Relaxed structures: BaTiO3

One point defect at a time was put into BaTiO3: Ti vacancy; Ba vacancy; H interstitial. The perfect cell has 30 atoms. Its lattice was held, and the atoms relaxed.

A neutral Ba vacancy in BaTiO3 (Amm2), 30-atom cell, spin-polarized, relaxed in PBEsol (Quantum ESPRESSO):
29
Lattice="-3.9562 0 5.6963 -3.9562 0 -5.6963 0 -8.5108 2.8481" pbc="T T T"
O -3.956 -5.65 -2.921
Ba -3.956 -2.825 -2.869
Ti -5.947 0 -2.727
Ti -1.966 0 -2.727
O -5.905 -1.416 -1.508
O -2.008 -1.416 -1.508
O -3.956 -2.811 -0.082
O -3.956 -8.509 0.012
Ba -3.956 -5.66 -0.018
Ba -3.956 0 0.029
Ti -5.964 -2.751 0.088
Ti -1.949 -2.751 0.088
O -5.904 -7.093 1.341
O -2.009 -7.093 1.341
O -5.931 -4.206 1.3
O -1.982 -4.206 1.3
O -5.905 -1.456 1.386
O -2.008 -1.456 1.386
O -3.956 -5.699 2.772
O -3.956 0 2.77
Ti -5.965 -5.759 2.938
Ti -1.947 -5.759 2.938
Ba -3.956 -2.857 2.876
O -5.935 -4.306 4.148
O -1.978 -4.306 4.148
O -5.907 -7.056 4.235
O -2.006 -7.056 4.235
O -3.956 -2.865 5.624
Ba -3.956 -5.676 5.726

A neutral H interstitial in BaTiO3 (Amm2), 30-atom cell, relaxed in PBEsol (Quantum ESPRESSO):
31
Lattice="-3.9562 0 5.6963 -3.9562 0 -5.6963 0 -8.5108 2.8481" pbc="T T T"
O -3.954 -5.639 -2.851
Ba -3.956 -2.794 -2.84
O -5.934 -1.396 -1.455
O -1.978 -4.217 -1.407
O -1.978 -1.386 -1.42
H -1.978 -0.977 -0.512
O -3.959 -8.471 -0.025
Ba -3.979 -5.653 -0.002
Ti -5.934 -2.775 0.002
O -3.955 -2.833 0.007
Ti -1.978 -3.006 0.069
O -1.978 -1.342 1.319
O -1.978 -7.103 1.416
O -5.934 -7.037 1.418
O -5.934 -4.218 1.433
O -1.978 -4.244 1.434
O -5.934 -1.386 1.424
Ba -7.808 -8.424 2.842
Ba -4.061 -8.424 2.842
Ti -5.934 -5.599 2.767
O -3.959 -5.639 2.846
Ti -1.978 -5.666 2.923
Ba -3.957 -2.794 2.856
O -5.934 -7.05 4.277
O -1.978 -7.062 4.259
O -1.978 -4.243 4.261
Ti -1.978 -8.507 5.633
Ti -5.934 -8.353 5.635
O -3.953 -8.471 5.671
Ba -3.933 -5.653 5.695
O -3.958 -2.833 5.704
